Crystal record: Ba2Ca3Co2Sb6 (Pbam)

The starting structure is that of Ca5Al2Sb6 (Pbam), with Al replaced by Co, and the Ca on one of its sites replaced by Ba.

VASP relaxed the atoms and the lattice in PBE, with PBE PAW potentials (Ca_pv, Co, Sb, Ba_sv_GW), a 520 eV cutoff, Gaussian smearing of 0.1 eV and 2×2×6 k-points along the computed cell's own vectors. The spins are collinear and spin–orbit coupling is left out, so no moment has an orbital part. An atom's moment is the part within a sphere round it, so the atoms' moments needn't add up to the cell's. In a test, such moments on V to Ni lay typically 0.2 to 0.4 μB from measured ordered moments. In a test, a search of spin orders like the one below ended with antiparallel spins for three in four known antiferromagnets, and with parallel ones for seven in eight ferromagnets.

Computing times, on virtual CPUs of a shared Intel Xeon server
Method | k-points | Work | Runs | Total CPU time
PBE (VASP) | 2×2×6 | 1 cell of 26 atoms, relaxed | 5 | 18 h
A total includes any relaxation, mostly from another method's geometry, and further runs for band edges, spin states, other properties or references, whose cells and meshes can differ.

The PBE formation energy is against the pure elements, each relaxed by the same method, and has no fitted corrections. In a test on known compounds, such values lay typically 0.05 eV per atom from measured enthalpies, and over 0.18 in one case of ten. It doesn't show whether the crystal is stable against other compounds.

Net spin moment of the 26-atom cell: PBE gives 5.16 μB
Formation energy: PBE gives −0.579 eV/atom
Volume: PBE gives 31.18 Å³ per atom

In PBE the state given has parallel spins, and no gap or one of under 0.1 eV. Its spins started with sizes of 2.5 μB on Co. The crystal was first relaxed from a start with parallel spins, and two other patterns of signs were then tried at that geometry. The first state is the one given. The nearest other had antiparallel spins that cancel, and lay 4 meV per atom of Co above it. So small a difference leaves the true order open. The relaxation kept the symmetry of the atoms and their starting spins. Any distortions of under 0.02 Å were then averaged out.

The crystal is orthorhombic, Pbam (No. 55), with a = 12.698 Å, b = 14.181 Å, c = 4.502 Å. These and the sites are of the conventional cell, and the computed one has 26 atoms.

Element | Site | Position | Spin moment in PBE (μB)
Ca | 4h | 0.4186, 0.2508, 1/2 | 0.02
Ca | 2d | 0, 1/2, 1/2 | 0.03
Co | 4g | 0.1814, 0.1957, 0 | 1.11
Sb | 4g | 0.3593, 0.1049, 0 | 0.00
Sb | 4h | 0.1687, 0.2805, 1/2 | 0.00
Sb | 4g | 0.0046, 0.1069, 0 | 0.00
Ba | 4h | 0.1835, 0.0082, 1/2 | 0.01